Relaxed structures: ScAg

In ScAg, every Ag atom was replaced by Al, Cu, Cd or Pt. Each began in the structure of ScAg, and the atoms and the lattice relaxed within its symmetry.

ScAg (Pm-3m), relaxed in optB86b-vdW (VASP):
{"group": "Pm-3m", "cell": {"a": 3.401}, "sites": [["Ag", "1a", 0, 0, 0], ["Sc", "1b", 0.5, 0.5, 0.5]]}

ScAg (Pm-3m), relaxed in RPBE (SIESTA):
{"group": "Pm-3m", "cell": {"a": 3.471}, "sites": [["Ag", "1a", 0, 0, 0], ["Sc", "1b", 0.5, 0.5, 0.5]]}

ScAl (Pm-3m), relaxed in optB86b-vdW (VASP):
{"group": "Pm-3m", "cell": {"a": 3.359}, "sites": [["Al", "1a", 0, 0, 0], ["Sc", "1b", 0.5, 0.5, 0.5]]}

ScAl (Pm-3m), relaxed in RPBE (SIESTA):
{"group": "Pm-3m", "cell": {"a": 3.404}, "sites": [["Al", "1a", 0, 0, 0], ["Sc", "1b", 0.5, 0.5, 0.5]]}

ScCu (Pm-3m), relaxed in optB86b-vdW (VASP):
{"group": "Pm-3m", "cell": {"a": 3.231}, "sites": [["Cu", "1a", 0, 0, 0], ["Sc", "1b", 0.5, 0.5, 0.5]]}

ScCu (Pm-3m), relaxed in RPBE (SIESTA):
{"group": "Pm-3m", "cell": {"a": 3.28}, "sites": [["Cu", "1a", 0, 0, 0], ["Sc", "1b", 0.5, 0.5, 0.5]]}

ScCd (Pm-3m), relaxed in PBE (GPAW):
{"group": "Pm-3m", "cell": {"a": 3.535}, "sites": [["Cd", "1a", 0, 0, 0], ["Sc", "1b", 0.5, 0.5, 0.5]]}

ScCd (Pm-3m), relaxed in optB86b-vdW (VASP):
{"group": "Pm-3m", "cell": {"a": 3.505}, "sites": [["Cd", "1a", 0, 0, 0], ["Sc", "1b", 0.5, 0.5, 0.5]]}

ScCd (Pm-3m), relaxed in RPBE (SIESTA):
{"group": "Pm-3m", "cell": {"a": 3.575}, "sites": [["Cd", "1a", 0, 0, 0], ["Sc", "1b", 0.5, 0.5, 0.5]]}

ScPt (Pm-3m), relaxed in PBE (GPAW):
{"group": "Pm-3m", "cell": {"a": 3.304}, "sites": [["Pt", "1a", 0, 0, 0], ["Sc", "1b", 0.5, 0.5, 0.5]]}

ScPt (Pm-3m), relaxed in optB86b-vdW (VASP):
{"group": "Pm-3m", "cell": {"a": 3.28}, "sites": [["Pt", "1a", 0, 0, 0], ["Sc", "1b", 0.5, 0.5, 0.5]]}

ScCu (Pm-3m), held on the lattice of ScAg, relaxed in PBE (GPAW):
{"group": "Pm-3m", "cell": {"a": 3.436}, "sites": [["Cu", "1a", 0, 0, 0], ["Sc", "1b", 0.5, 0.5, 0.5]]}

ScCu (Pm-3m), held on the lattice of ScAg, relaxed in optB86b-vdW (VASP):
{"group": "Pm-3m", "cell": {"a": 3.402}, "sites": [["Cu", "1a", 0, 0, 0], ["Sc", "1b", 0.5, 0.5, 0.5]]}

ScCu (Pm-3m), held on the lattice of ScAg, relaxed in RPBE (SIESTA):
{"group": "Pm-3m", "cell": {"a": 3.471}, "sites": [["Cu", "1a", 0, 0, 0], ["Sc", "1b", 0.5, 0.5, 0.5]]}
